Crystal record: Ni4InSn2Sb (I4/mmm)

Ni4InSn2Sb was modelled from Au4InSn2Sb (I4/mmm) by replacing Au by Ag, then replacing Ag by Ni.

PBEsol: plane-wave DFT (VASP), gave the structure
HSE06: hybrid DFT (our DFT code), relaxed for itself
MACE-MPA-0: machine-learned potential, relaxed for itself
r2SCAN: meta-GGA DFT (our DFT code), relaxed for itself

Computing times, on virtual CPUs of a shared AMD EPYC server
Method | k-points | One run
PBEsol (VASP) | 9×9×9 | not given
r2SCAN (our DFT code) | 9×9×9 | 43 s on 1 CPU
HSE06 (our DFT code) | 7×7×7 | 40 s on 8 CPUs
MACE-MPA-0 | n/a | under 1 s on 1 CPU
PBEsol+DMFT (w2dynamics) | 8×8×8 | not given
One run is the wall time to compute the 8-atom cell from scratch, at fixed geometry with those k-points, plus any analysis of its bands, orbitals and charges, which differs between methods. DMFT's k-points and times are for primitive cells, which can have fewer atoms, and one run covers its bands and all the iterations of its loop.

A machine-learned potential finds that this structure, once disturbed, distorts and gains at least 176 meV per atom. The properties listed below are for a state with no moment on Ni. HSE06 tends to make a metal's bands too wide and its moments too large, so a GGA is often nearer to measurement. The density of states is a broadened average over interpolated bands, and can be 20% or more from the value at the Fermi level itself.

The crystal is tetragonal (I4/mmm). Its primitive cell in fractional coordinates:
a, b, c = 6.347, 6.347, 6.347 Å; α, β, γ = 131.9°, 131.9°, 70.39°
In 0 0 0
Sn 0.75 0.25 0.5
Sn 0.25 0.75 0.5
Sb 0.5 0.5 0
Ni 0.5 0 0.5
Ni 0 0.5 0.5
Ni 0.2524 0.2524 0
Ni 0.7476 0.7476 0

Property | PBEsol | HSE06 | MACE-MPA-0 | r2SCAN
Formation energy (eV/atom) | 0.069 | 0.069 | 0.091 | 0.157
Volume per atom (Å³) | 17.35 | 17.62 | 18.36 | 17.71
Density of states at E_F (states/eV per atom) | 0.64 | 0.49 | n/a | 0.64
Highest phonon at Γ (cm⁻¹) | n/a | n/a | 177 | 199

It has no band gap in PBEsol. It has none in HSE06 either. GAM in the program VASP disagrees on the formation energy, giving 0.278 eV/atom. Dynamical mean-field theory (PBEsol+DMFT in w2dynamics; U = 8.5 eV and J = 0.93 eV on Ni d; a static U of 2 eV on Sb p) describes the paramagnet at 600 K. Such results depend on U and J, and some true Mott insulators stay metals. The paramagnet is a Fermi liquid. It has a mass enhancement of 1.2 and no large unscreened d moment.

At 0 K, PBEsol in our DFT code finds it unstable, with imaginary vibration at the zone centre (down to 127i cm⁻¹). In PBEsol it is unstable against its elements.